Relaxed structures: InAlPSb

In InAlPSb at 2 GPa, every P atom was replaced by N or As. Each began in the structure of InAlPSb, and the atoms and the lattice relaxed at 2 GPa within its symmetry.

InAlAsSb (Pmm2), at 2 GPa, relaxed in PBEsol (VASP):
{"group": "Pmm2", "cell": {"a": 5.307, "b": 5.379, "c": 3.08}, "sites": [["Al", "1d", 0.5, 0.5, 0.7413], ["As", "1c", 0.5, 0, 0.8161], ["In", "1a", 0, 0, 0.0515], ["Sb", "1b", 0, 0.5, 0.3911]]}
